Relaxed structures: YbCuSb2

The outermost plane of Yb on both faces of a (100) film of YbCuSb2 was replaced by Y, Er or Lu. The film has 24 atoms in its cell. They relaxed, at the in-plane lattice that an earlier step gave it.

A (100) film of YbCuSb2, about 13 Å thick, relaxed in PBEsol:
24
Lattice="4.2964 0 0 0 9.4149 0 0 0 23.74" pbc="T T F"
Sb 2.148 8.263 6.274
Sb 0 4.738 6.48
Yb 2.148 2.178 6.597
Cu 0 0.03 6.807
Sb 2.148 4.668 8.476
Yb 0 7.12 8.572
Cu 2.148 9.41 8.665
Sb 0 1.626 8.756
Cu 0 0.008 10.803
Yb 2.148 2.277 10.848
Sb 2.148 7.912 10.778
Sb 0 4.732 10.851
Sb 2.148 4.683 12.889
Yb 0 7.138 12.892
Cu 2.148 9.406 12.937
Sb 0 1.503 12.962
Sb 2.148 7.789 14.984
Cu 0 0.005 15.075
Yb 2.148 2.295 15.168
Sb 0 4.747 15.264
Cu 2.148 9.385 16.933
Yb 0 7.237 17.143
Sb 2.148 4.677 17.26
Sb 0 1.152 17.466

A (100) film of YbCuSb2, about 13 Å thick, relaxed in r2SCAN:
24
Lattice="4.2964 0 0 0 9.4149 0 0 0 23.74" pbc="T T F"
Sb 2.148 8.291 6.083
Sb 0 4.718 6.358
Yb 2.148 2.155 6.517
Cu 0 9.413 6.719
Sb 2.148 4.648 8.355
Yb 0 7.094 8.492
Cu 2.148 9.346 8.528
Sb 0 1.53 8.72
Sb 2.148 7.935 10.722
Yb 2.148 2.27 10.821
Cu 0 0.01 10.855
Sb 0 4.735 10.856
Sb 2.148 4.68 12.884
Yb 0 7.145 12.919
Cu 2.148 9.405 12.885
Sb 0 1.48 13.018
Sb 2.148 7.885 15.02
Cu 0 0.069 15.212
Yb 2.148 2.32 15.248
Sb 0 4.767 15.385
Cu 2.148 0.002 17.021
Yb 0 7.26 17.223
Sb 2.148 4.697 17.382
Sb 0 1.124 17.657

A (100) film of YbCuSb2, about 13 Å thick, with Y for the outermost Yb, relaxed in PBEsol:
24
Lattice="4.2964 0 0 0 9.4149 0 0 0 24.1941" pbc="T T F"
Sb 2.148 8.386 6.466
Sb 0 4.697 6.626
Y 2.148 2.221 6.937
Cu 0 0.089 7.027
Sb 2.148 4.729 8.678
Yb 0 7.14 8.76
Cu 2.148 9.413 8.92
Sb 0 1.641 9.029
Sb 0 4.723 11.046
Sb 2.148 7.898 10.996
Cu 0 0 11.053
Yb 2.148 2.301 11.091
Cu 2.148 0 13.141
Sb 2.148 4.691 13.148
Yb 0 7.113 13.103
Sb 0 1.517 13.198
Sb 2.148 7.774 15.165
Cu 0 0.001 15.274
Yb 2.148 2.275 15.434
Sb 0 4.686 15.516
Cu 2.148 9.326 17.167
Y 0 7.194 17.257
Sb 2.148 4.718 17.568
Sb 0 1.029 17.728

A (100) film of YbCuSb2, about 13 Å thick, with Y for the outermost Yb, relaxed in r2SCAN:
24
Lattice="4.2964 0 0 0 9.4149 0 0 0 24.1941" pbc="T T F"
Sb 2.148 8.407 6.252
Sb 0 4.69 6.495
Y 2.148 2.184 6.845
Cu 0 0.025 6.957
Sb 2.148 4.706 8.541
Yb 0 7.108 8.701
Cu 2.148 9.332 8.767
Sb 0 1.543 8.983
Sb 2.148 7.929 10.943
Cu 0 0 11.098
Yb 2.148 2.285 11.062
Sb 0 4.723 11.057
Cu 2.148 0 13.096
Sb 2.148 4.692 13.137
Yb 0 7.13 13.133
Sb 0 1.486 13.251
Sb 2.148 7.872 15.211
Cu 0 0.083 15.427
Yb 2.148 2.307 15.493
Sb 0 4.709 15.653
Cu 2.148 9.39 17.237
Y 0 7.231 17.349
Sb 2.148 4.725 17.699
Sb 0 1.008 17.942

A (100) film of YbCuSb2, about 13 Å thick, with Lu for the outermost Yb, relaxed in PBEsol:
24
Lattice="4.2964 0 0 0 9.4149 0 0 0 24.1941" pbc="T T F"
Sb 2.148 8.463 6.426
Sb 0 4.607 6.608
Cu 0 0.159 7.013
Lu 2.148 2.209 7.022
Sb 2.148 4.72 8.677
Yb 0 7.144 8.705
Cu 2.148 9.414 8.915
Sb 0 1.642 9.064
Sb 0 4.729 11.037
Sb 2.148 7.884 10.978
Yb 2.148 2.308 11.106
Cu 0 9.41 11.08
Cu 2.148 0.005 13.114
Yb 0 7.107 13.088
Sb 0 1.531 13.216
Sb 2.148 4.686 13.158
Sb 2.148 7.773 15.13
Cu 0 0.001 15.279
Yb 2.148 2.271 15.489
Sb 0 4.694 15.517
Lu 0 7.206 17.172
Cu 2.148 9.256 17.181
Sb 2.148 4.808 17.586
Sb 0 0.951 17.768

A (100) film of YbCuSb2, about 13 Å thick, with Lu for the outermost Yb, relaxed in r2SCAN:
24
Lattice="4.2964 0 0 0 9.4149 0 0 0 24.1941" pbc="T T F"
Sb 2.148 8.491 6.206
Sb 0 4.598 6.477
Cu 0 0.094 6.948
Lu 2.148 2.171 6.945
Sb 2.148 4.697 8.54
Yb 0 7.109 8.641
Cu 2.148 9.328 8.752
Sb 0 1.543 9.022
Sb 2.148 7.918 10.92
Sb 0 4.725 11.05
Yb 2.148 2.291 11.078
Cu 0 9.411 11.131
Cu 2.148 0.004 13.063
Sb 2.148 4.69 13.145
Yb 0 7.124 13.116
Sb 0 1.497 13.274
Sb 2.148 7.872 15.173
Cu 0 0.087 15.442
Yb 2.148 2.305 15.554
Sb 0 4.718 15.654
Lu 0 7.244 17.249
Cu 2.148 9.321 17.246
Sb 2.148 4.817 17.717
Sb 0 0.924 17.988
